Relaxed structures: KPuCO5

One point defect at a time was put into KPuCO5: O vacancy (1-fold site); K vacancy. The perfect cell has 48 atoms. In each cell the atoms and the lattice relaxed.

KPuCO5 (P63/mmc), spin-polarized, relaxed in PBEsol:
{"group": "P6_3/mmc", "cell": {"a": 5.05, "c": 10.139}, "sites": [["C", "2c", "1/3", "2/3", 0.25], ["K", "2a", 0, 0, 0], ["O", "4f", "1/3", "2/3", 0.5722], ["O", "6h", 0.1863, 0.3725, 0.25], ["Pu", "2d", "1/3", "2/3", 0.75]]}

A neutral O vacancy (1-fold site) in KPuCO5 (P63/mmc), 48-atom cell, spin-polarized, relaxed in PBEsol:
{"group": "P31m", "cell": {"a": 8.745, "c": 10.239}, "sites": [["C", "1a", 0, 0, 0.261], ["C", "2b", "1/3", "2/3", 0.2383], ["C", "3c", 0, 0.6689, 0.7577], ["K", "3c", 0, 0.3247, 0.4976], ["K", "3c", 0, 0.3552, 0.0021], ["O", "1a", 0, 0, 0.5599], ["O", "2b", "1/3", "2/3", 0.5772], ["O", "2b", "1/3", "2/3", 0.9303], ["O", "3c", 0, 0.1471, 0.2593], ["O", "3c", 0, 0.5221, 0.7562], ["O", "3c", 0, 0.6562, 0.4217], ["O", "3c", 0, 0.6835, 0.069], ["O", "6d", 0.1471, 0.8166, 0.7581], ["O", "6d", 0.1858, 0.52, 0.2387], ["Pu", "1a", 0, 0, 0.7443], ["Pu", "2b", "1/3", "2/3", 0.7533], ["Pu", "3c", 0, 0.6686, 0.246]]}

A neutral K vacancy in KPuCO5 (P63/mmc), 48-atom cell, spin-polarized, relaxed in PBEsol:
{"group": "P-31m", "cell": {"a": 8.725, "c": 10.154}, "sites": [["C", "6k", 0, 0.3338, 0.7544], ["K", "1a", 0, 0, 0], ["K", "2c", "1/3", "2/3", 0], ["K", "2d", "1/3", "2/3", 0.5], ["O", "6k", 0, 0.1873, 0.7584], ["O", "6k", 0, 0.3316, 0.0737], ["O", "6k", 0, 0.3403, 0.4259], ["O", "12l", 0.1475, 0.4818, 0.7522], ["Pu", "6k", 0, 0.3324, 0.2506]]}
